Computed properties of Au2ZnGeS2Se2 (Fmm2)

Au2ZnGeS2Se2 was modelled from Cu2ZnGeS2Se2 (Fmm2) by replacing Cu by Au.

Structure relaxed by r2SCAN in the program VASP. Relaxed separately: PBEsol (VASP) and the machine-learned potential SevenNet-l3i5.

Computing times, on virtual CPUs of a shared Intel Xeon server
Method | k-points | One run
r2SCAN (VASP) | 8×8×8 | not given
r2SCAN (GPAW) | 8×8×8 | 5.8 min on 8 CPUs
PBEsol (VASP) | 8×8×8 | not given
MS2 (GPAW) | 8×8×8 | 5.8 min on 8 CPUs
HSE06 (VASP) | 8×8×8 | not given
SevenNet-l3i5 | n/a | under 1 s on 1 CPU
One run is the wall time to compute the 8-atom cell from scratch, at fixed geometry with those k-points, plus any analysis of its bands, orbitals and charges, which differs between methods. HSE06 (VASP) takes its exact exchange from every second k-point along each axis.

A machine-learned potential finds that this structure, once disturbed, distorts and gains at least 32 meV per atom. The formation energy's elemental references include the S8 molecule. The density of states is a broadened average over interpolated bands, and can be 20% or more from the value at the Fermi level itself.

The crystal is orthorhombic (Fmm2). Its primitive cell in extended XYZ format, in Å:
8
Lattice="0 4.012 5.9242 3.8344 0 5.9242 3.8344 4.012 0" pbc="T T T"
S 1.988 4.012 4.478
S 5.68 4.012 4.478
Au 1.917 2.006 5.86
Au 5.752 6.018 11.785
Zn 3.834 4.012 9.092
Ge 3.834 4.012 3.13
Se 3.834 1.963 7.682
Se 3.834 6.061 7.682

Formation energy (eV/atom): r2SCAN gives −0.251, PBEsol gives −0.187, SevenNet-l3i5 gives −0.176
Volume per atom (Å³): r2SCAN gives 22.78, PBEsol gives 22.38, SevenNet-l3i5 gives 23.89
Density of states at E_F (states/eV per atom): r2SCAN gives 0.04, PBEsol gives 0.08

It has no band gap in r2SCAN, and the states at the Fermi level are mainly Au d and Se p.

At 0 K, SevenNet-l3i5 finds it unstable, with imaginary vibration at the zone centre (down to 41i cm⁻¹).